Relaxed structures: NbIrSi

In NbIrSi, every Nb atom was replaced by Ti, Zr or Ta. Each began in the structure of NbIrSi, and the atoms and the lattice relaxed within its symmetry.

NbIrSi (Pnma), relaxed in MS1 (VASP):
{"group": "Pnma", "cell": {"a": 6.403, "b": 3.787, "c": 7.253}, "sites": [["Ir", "4c", 0.1444, 0.25, 0.4368], ["Nb", "4c", 0.0238, 0.25, 0.827], ["Si", "4c", 0.2311, 0.75, 0.6241]]}

NbIrSi (Pnma), relaxed in r2SCAN+SOC (our DFT code):
{"group": "Pnma", "cell": {"a": 6.435, "b": 3.787, "c": 7.282}, "sites": [["Ir", "4c", 0.1452, 0.25, 0.4361], ["Nb", "4c", 0.0238, 0.25, 0.8282], ["Si", "4c", 0.2299, 0.75, 0.6244]]}

NbIrSi (Pnma), relaxed in HSE12s (our DFT code):
{"group": "Pnma", "cell": {"a": 6.407, "b": 3.762, "c": 7.234}, "sites": [["Ir", "4c", 0.1445, 0.25, 0.4359], ["Nb", "4c", 0.023, 0.25, 0.8283], ["Si", "4c", 0.2295, 0.75, 0.6243]]}

TiIrSi (Pnma), relaxed in r2SCAN (our DFT code):
{"group": "Pnma", "cell": {"a": 6.258, "b": 3.851, "c": 7.199}, "sites": [["Ir", "4c", 0.1561, 0.25, 0.4379], ["Si", "4c", 0.2273, 0.75, 0.6236], ["Ti", "4c", 0.0227, 0.25, 0.8202]]}

TiIrSi (Pnma), relaxed in MS1 (VASP):
{"group": "Pnma", "cell": {"a": 6.232, "b": 3.853, "c": 7.184}, "sites": [["Ir", "4c", 0.1549, 0.25, 0.4383], ["Si", "4c", 0.2286, 0.75, 0.6232], ["Ti", "4c", 0.0225, 0.25, 0.8198]]}

TiIrSi (Pnma), relaxed in r2SCAN+SOC (our DFT code):
{"group": "Pnma", "cell": {"a": 6.258, "b": 3.849, "c": 7.194}, "sites": [["Ir", "4c", 0.1557, 0.25, 0.438], ["Si", "4c", 0.2277, 0.75, 0.6236], ["Ti", "4c", 0.0226, 0.25, 0.8202]]}

TiIrSi (Pnma), relaxed in HSE12s (our DFT code):
{"group": "Pnma", "cell": {"a": 6.225, "b": 3.819, "c": 7.163}, "sites": [["Ir", "4c", 0.1547, 0.25, 0.4368], ["Si", "4c", 0.2283, 0.75, 0.6228], ["Ti", "4c", 0.0232, 0.25, 0.819]]}

ZrIrSi (Pnma), relaxed in r2SCAN (our DFT code):
{"group": "Pnma", "cell": {"a": 6.568, "b": 3.962, "c": 7.395}, "sites": [["Ir", "4c", 0.151, 0.25, 0.4337], ["Si", "4c", 0.2205, 0.75, 0.6172], ["Zr", "4c", 0.017, 0.25, 0.8175]]}

ZrIrSi (Pnma), relaxed in MS1 (VASP):
{"group": "Pnma", "cell": {"a": 6.546, "b": 3.959, "c": 7.37}, "sites": [["Ir", "4c", 0.1495, 0.25, 0.4344], ["Si", "4c", 0.2216, 0.75, 0.6172], ["Zr", "4c", 0.0165, 0.25, 0.817]]}

ZrIrSi (Pnma), relaxed in r2SCAN+SOC (our DFT code):
{"group": "Pnma", "cell": {"a": 6.568, "b": 3.96, "c": 7.392}, "sites": [["Ir", "4c", 0.151, 0.25, 0.4339], ["Si", "4c", 0.2209, 0.75, 0.6174], ["Zr", "4c", 0.017, 0.25, 0.8177]]}

ZrIrSi (Pnma), relaxed in HSE12s (our DFT code):
{"group": "Pnma", "cell": {"a": 6.538, "b": 3.944, "c": 7.353}, "sites": [["Ir", "4c", 0.1493, 0.25, 0.4338], ["Si", "4c", 0.221, 0.75, 0.6169], ["Zr", "4c", 0.0166, 0.25, 0.8163]]}

TaIrSi (Pnma), relaxed in r2SCAN (our DFT code):
{"group": "Pnma", "cell": {"a": 6.4, "b": 3.78, "c": 7.274}, "sites": [["Ir", "4c", 0.145, 0.25, 0.4347], ["Si", "4c", 0.2315, 0.75, 0.6242], ["Ta", "4c", 0.024, 0.25, 0.8285]]}

TaIrSi (Pnma), relaxed in MS1 (VASP):
{"group": "Pnma", "cell": {"a": 6.361, "b": 3.783, "c": 7.238}, "sites": [["Ir", "4c", 0.1442, 0.25, 0.4358], ["Si", "4c", 0.233, 0.75, 0.6239], ["Ta", "4c", 0.0241, 0.25, 0.8273]]}

TaIrSi (Pnma), relaxed in r2SCAN+SOC (our DFT code):
{"group": "Pnma", "cell": {"a": 6.396, "b": 3.779, "c": 7.272}, "sites": [["Ir", "4c", 0.145, 0.25, 0.4346], ["Si", "4c", 0.2316, 0.75, 0.6243], ["Ta", "4c", 0.0241, 0.25, 0.8288]]}

TaIrSi (Pnma), relaxed in HSE06 (our DFT code):
{"group": "Pnma", "cell": {"a": 6.395, "b": 3.773, "c": 7.248}, "sites": [["Ir", "4c", 0.1442, 0.25, 0.4347], ["Si", "4c", 0.2314, 0.75, 0.6239], ["Ta", "4c", 0.0233, 0.25, 0.8283]]}

TaIrSi (Pnma), relaxed in HSE12s (our DFT code):
{"group": "Pnma", "cell": {"a": 6.384, "b": 3.764, "c": 7.235}, "sites": [["Ir", "4c", 0.144, 0.25, 0.4346], ["Si", "4c", 0.2311, 0.75, 0.6239], ["Ta", "4c", 0.0233, 0.25, 0.8283]]}

ZrIrSi (Pnma), held on the lattice of NbIrSi, relaxed in r2SCAN (our DFT code):
{"group": "Pnma", "cell": {"a": 6.436, "b": 3.788, "c": 7.282}, "sites": [["Ir", "4c", 0.1511, 0.25, 0.4338], ["Si", "4c", 0.2226, 0.75, 0.6204], ["Zr", "4c", 0.0191, 0.25, 0.8209]]}

ZrIrSi (Pnma), held on the lattice of NbIrSi, relaxed in PBEsol (our DFT code):
{"group": "Pnma", "cell": {"a": 6.394, "b": 3.78, "c": 7.26}, "sites": [["Ir", "4c", 0.1508, 0.25, 0.4349], ["Si", "4c", 0.224, 0.75, 0.6216], ["Zr", "4c", 0.0198, 0.25, 0.8212]]}

ZrIrSi (Pnma), held on the lattice of NbIrSi, relaxed in MS1 (VASP):
{"group": "Pnma", "cell": {"a": 6.403, "b": 3.787, "c": 7.253}, "sites": [["Ir", "4c", 0.1497, 0.25, 0.4346], ["Si", "4c", 0.2239, 0.75, 0.6206], ["Zr", "4c", 0.0191, 0.25, 0.8205]]}

ZrIrSi (Pnma), held on the lattice of NbIrSi, relaxed in r2SCAN+SOC (our DFT code):
{"group": "Pnma", "cell": {"a": 6.435, "b": 3.787, "c": 7.282}, "sites": [["Ir", "4c", 0.151, 0.25, 0.434], ["Si", "4c", 0.2229, 0.75, 0.6205], ["Zr", "4c", 0.0193, 0.25, 0.821]]}

ZrIrSi (Pnma), held on the lattice of NbIrSi, relaxed in HSE12s (our DFT code):
{"group": "Pnma", "cell": {"a": 6.408, "b": 3.762, "c": 7.234}, "sites": [["Ir", "4c", 0.1501, 0.25, 0.4339], ["Si", "4c", 0.2228, 0.75, 0.6202], ["Zr", "4c", 0.0188, 0.25, 0.82]]}
